Relaxed structures: TiH2

The outermost plane of H on both faces of a (101) film of TiH2 was replaced by O, F or Cl. The film has 9 atoms in its cell. They relaxed, at the in-plane lattice that an earlier step gave it.

A (101) film of TiH2, about 8 Å thick, relaxed in PBEsol (VASP):
9
Lattice="3.0534 0.0005 0 -1.4006 2.7132 0 0 0 19.2988" pbc="T T F"
H -1.398 2.712 6.332
Ti 1.556 0.913 7.176
H 0.009 1.855 7.734
H 1.301 1.068 9.006
Ti -0.251 2.013 9.649
H 2.651 0.246 10.293
H -0.511 2.171 11.565
Ti 2.397 0.401 12.123
H 0.896 1.314 12.966

A (101) film of TiH2, about 8 Å thick, with O for the outermost H, relaxed in PBEsol (VASP):
9
Lattice="3.0534 0.0005 0 -1.4006 2.7132 0 0 0 19.6336" pbc="T T F"
O 2.773 0.171 6.435
Ti 1.258 1.094 7.275
H -0.242 2.008 7.999
H 1.262 1.092 9.192
Ti -0.251 2.013 9.817
H 2.69 0.222 10.441
H -0.26 2.018 11.635
Ti 2.694 0.219 12.358
O 1.179 1.142 13.198

A (101) film of TiH2, about 8 Å thick, with F for the outermost H, relaxed in PBEsol (VASP):
9
Lattice="3.0534 0.0005 0 -1.4006 2.7132 0 0 0 19.6336" pbc="T T F"
F 3.027 0.017 6.121
Ti 1.53 0.928 7.299
H -0.011 1.867 7.911
H 1.305 1.065 9.148
Ti -0.251 2.013 9.817
H 2.647 0.248 10.486
H -0.49 2.159 11.723
Ti 2.422 0.385 12.335
F 0.926 1.296 13.513

A (101) film of TiH2, about 8 Å thick, with Cl for the outermost H, relaxed in PBEsol (VASP):
9
Lattice="3.0534 0.0005 0 -1.4006 2.7132 0 0 0 19.6336" pbc="T T F"
Cl 2.783 0.165 5.586
Ti 1.268 1.088 7.193
H -0.244 2.009 7.876
H 1.262 1.092 9.119
Ti -0.251 2.013 9.817
H 2.69 0.222 10.514
H -0.258 2.017 11.758
Ti 2.684 0.225 12.441
Cl 1.17 1.148 14.047
